Relaxed structures: MgCo4Sn6

Films of MgCo4Sn6 with (001) faces were cut to different thicknesses. Each has the bulk's composition, and bare surfaces. Indices refer to the conventional cell of the ordered crystal (I-42m). The in-plane lattice was held at the bulk's, and all atoms relaxed.

MgCo4Sn6 (I-42m), relaxed in PBEsol (GPAW):
{"group": "I-42m", "cell": {"a": 6.538, "c": 9.321}, "sites": [["Co", "8i", 0.1722, 0.1722, 0.5731], ["Mg", "2a", 0, 0, 0], ["Sn", "4c", 0, 0.5, 0], ["Sn", "8i", 0.1693, 0.1693, 0.2869]]}

The (001) surface of MgCo4Sn6 (I-42m), 4.7 Å film, relaxed in r2SCAN (VASP):
11
Lattice="6.5829 0 0 0 6.5829 0 0 0 16.9718" pbc="T T F"
Sn 1.098 1.098 6.43
Sn 5.485 5.485 6.43
Co 5.489 1.094 7.92
Co 1.094 5.489 7.92
Sn 3.291 0 8.486
Sn 0 3.291 8.486
Mg 3.291 3.291 8.486
Co 1.094 1.094 9.052
Co 5.489 5.489 9.052
Sn 5.485 1.098 10.542
Sn 1.098 5.485 10.542

The (001) surface of MgCo4Sn6 (I-42m), 4.7 Å film, relaxed in PBEsol (GPAW):
11
Lattice="6.5377 0 0 0 6.5377 0 0 0 16.9718" pbc="T T F"
Sn 1.103 1.103 6.437
Sn 5.435 5.435 6.437
Co 5.456 1.082 7.908
Co 1.082 5.456 7.908
Sn 3.269 0 8.486
Sn 0 3.269 8.486
Mg 3.269 3.269 8.486
Co 1.082 1.082 9.063
Co 5.456 5.456 9.063
Sn 5.435 1.103 10.535
Sn 1.103 5.435 10.535

The (001) surface of MgCo4Sn6 (I-42m), 9.3 Å film, relaxed in r2SCAN (VASP):
22
Lattice="6.5829 0 0 0 6.5829 0 0 0 21.6309" pbc="T T F"
Sn 1.078 1.078 6.348
Sn 5.505 5.505 6.348
Co 5.584 0.999 7.915
Co 0.999 5.584 7.915
Sn 3.291 0 8.274
Sn 0 3.291 8.274
Mg 3.291 3.291 8.294
Co 1.187 1.187 9.158
Co 5.396 5.396 9.158
Sn 5.478 1.105 10.458
Sn 1.105 5.478 10.458
Sn 2.186 2.186 11.173
Sn 4.397 4.397 11.173
Co 4.479 2.104 12.472
Co 2.104 4.479 12.472
Mg 0 0 13.337
Sn 3.291 0 13.357
Sn 0 3.291 13.357
Co 2.293 2.293 13.716
Co 4.29 4.29 13.716
Sn 4.37 2.213 15.283
Sn 2.213 4.37 15.283

The (001) surface of MgCo4Sn6 (I-42m), 9.3 Å film, relaxed in PBEsol (GPAW):
22
Lattice="6.5377 0 0 0 6.5377 0 0 0 21.6309" pbc="T T F"
Sn 1.079 1.079 6.362
Sn 5.459 5.459 6.362
Co 5.52 1.018 7.901
Co 1.018 5.52 7.901
Mg 3.269 3.269 8.202
Sn 3.269 0 8.275
Sn 0 3.269 8.275
Co 1.106 1.106 9.185
Co 5.432 5.432 9.185
Sn 5.391 1.146 10.468
Sn 1.146 5.391 10.468
Sn 2.123 2.123 11.163
Sn 4.415 4.415 11.163
Co 4.375 2.163 12.446
Co 2.163 4.375 12.446
Mg 0 0 13.429
Sn 3.269 0 13.356
Sn 0 3.269 13.356
Co 2.251 2.251 13.73
Co 4.287 4.287 13.73
Sn 4.347 2.19 15.269
Sn 2.19 4.347 15.269

The (001) surface of MgCo4Sn6 (I-42m), 14.0 Å film, relaxed in r2SCAN (VASP):
33
Lattice="6.5829 0 0 0 6.5829 0 0 0 26.29" pbc="T T F"
Sn 1.084 1.084 6.325
Sn 5.499 5.499 6.325
Co 5.594 0.989 7.897
Co 0.989 5.594 7.897
Sn 3.291 0 8.236
Sn 0 3.291 8.236
Mg 3.291 3.291 8.197
Co 1.189 1.189 9.16
Co 5.394 5.394 9.16
Sn 5.47 1.113 10.434
Sn 1.113 5.47 10.434
Sn 2.199 2.199 11.134
Sn 4.384 4.384 11.134
Co 4.428 2.155 12.474
Co 2.155 4.428 12.474
Mg 0 0 13.145
Sn 3.291 0 13.145
Sn 0 3.291 13.145
Co 2.155 2.155 13.816
Co 4.428 4.428 13.816
Sn 4.384 2.199 15.156
Sn 2.199 4.384 15.156
Sn 1.113 1.113 15.856
Sn 5.47 5.47 15.856
Co 5.394 1.189 17.13
Co 1.189 5.394 17.13
Sn 3.291 0 18.054
Sn 0 3.291 18.054
Mg 3.291 3.291 18.093
Co 0.989 0.989 18.393
Co 5.594 5.594 18.393
Sn 5.499 1.084 19.965
Sn 1.084 5.499 19.965

The (001) surface of MgCo4Sn6 (I-42m), 14.0 Å film, relaxed in PBEsol (GPAW):
33
Lattice="6.5377 0 0 0 6.5377 0 0 0 26.29" pbc="T T F"
Sn 1.085 1.085 6.348
Sn 5.452 5.452 6.348
Co 5.536 1.002 7.894
Co 1.002 5.536 7.894
Mg 3.269 3.269 8.125
Sn 3.269 0 8.255
Sn 0 3.269 8.255
Co 1.127 1.127 9.188
Co 5.41 5.41 9.188
Sn 5.396 1.141 10.444
Sn 1.141 5.396 10.444
Sn 2.165 2.165 11.124
Sn 4.373 4.373 11.124
Co 4.374 2.164 12.47
Co 2.164 4.374 12.47
Mg 0 0 13.145
Sn 3.269 0 13.145
Sn 0 3.269 13.145
Co 2.164 2.164 13.82
Co 4.374 4.374 13.82
Sn 4.373 2.165 15.166
Sn 2.165 4.373 15.166
Sn 1.141 1.141 15.846
Sn 5.396 5.396 15.846
Co 5.41 1.127 17.102
Co 1.127 5.41 17.102
Sn 3.269 0 18.035
Sn 0 3.269 18.035
Mg 3.269 3.269 18.165
Co 1.002 1.002 18.396
Co 5.536 5.536 18.396
Sn 5.452 1.085 19.942
Sn 1.085 5.452 19.942
